Cu2Nb2O7 (C2/m)

This crystal was built from Mg2Nb2O7 (C2/m) by replacing Mg by Cu.

How was it computed?
VASP relaxed the cell in HSE06, with PBE PAW potentials (O, Cu, Nb_sv), a 520 eV cutoff, Gaussian smearing of 0.02 eV, 25% exact exchange screened at 0.2 1/Å, and energies, forces and stresses corrected to twice the k-points along each axis by r2SCAN's change. A copy was also relaxed with r2SCAN (VASP) and the machine-learned potential MACE-MPA-0.

Computing times, on virtual CPUs of a shared Intel Xeon server
Method | k-points | One run
HSE06 (VASP) | 3×3×3 | 21 min on 16 CPUs
r2SCAN (VASP) | 5×5×5 | 4.5 min on 12 CPUs
HSE06+BSE (VASP) | 5×5×5 | 42 min on 16 CPUs
MACE-MPA-0 | n/a | under 1 s on 1 CPU
One run is the wall time to compute the 11-atom cell from scratch, at fixed geometry with those k-points, plus any analysis of its bands, orbitals and charges, which differs between methods. Semilocal runs correct the energies, forces and stresses of HSE06 (VASP) for a coarse k-mesh, and a single run's time leaves them out. The time of a method with +BSE in its name includes its semilocal bands and screening, but not the run whose gap it borrows.

A machine-learned potential finds that this structure, once disturbed, distorts and gains at least 28 meV per atom. The HSE06 k-mesh is coarse, which can put its gap about 0.05 eV off. The spins were started parallel, and another order may lie lower.

Where are the atoms?
data_Cu2Nb2O7
_symmetry_space_group_name_H-M 'C2/m'
_symmetry_Int_Tables_number 12
_cell_length_a 6.859
_cell_length_b 8.447
_cell_length_c 5.391
_cell_angle_alpha 90
_cell_angle_beta 107.6
_cell_angle_gamma 90
loop_
_atom_site_label
_atom_site_fract_x
_atom_site_fract_y
_atom_site_fract_z
O1 0 0 0.5
O2 0.5456 0 0.2687
O3 0.1914 0.18 0.2112
Cu1 0 0.3255 0
Nb1 0.2382 0 0.3979

What does the calculation predict?
Property | HSE06 | r2SCAN | MACE-MPA-0
Band gap (eV) | 3.32 | 0.76 | n/a
Formation energy (eV/atom) | −2.003 | −2.055 | −1.878
Spin moment per atom (μB) | 0.18 | 0.18 | n/a
Volume per atom (Å³) | 13.53 | 13.46 | 13.97
Harmonic-mean electron mass (m_e) | n/a | 1.748 | n/a
Harmonic-mean hole mass (m_e) | n/a | 2.06 | n/a

Excitons were added by the Bethe-Salpeter equation (HSE06+BSE, in VASP), on r2SCAN bands moved rigidly to the gap of HSE06. In tests, such excitons' binding energies lay 10 to 90% above those of published calculations. The ions are held still. In a polar crystal their screening weakens the real binding, at times severalfold if it is well under 1 eV. In a magnet the binding energy is rough, and excitons that flip a spin are left out. In HSE06+BSE, the lowest direct exciton's binding energy is 2.92 eV. The binding energy counts from the smallest direct gap, and that exciton is dark or weak.

What is known of its stability?
At 0 K, MACE-MPA-0 finds it unstable against strain.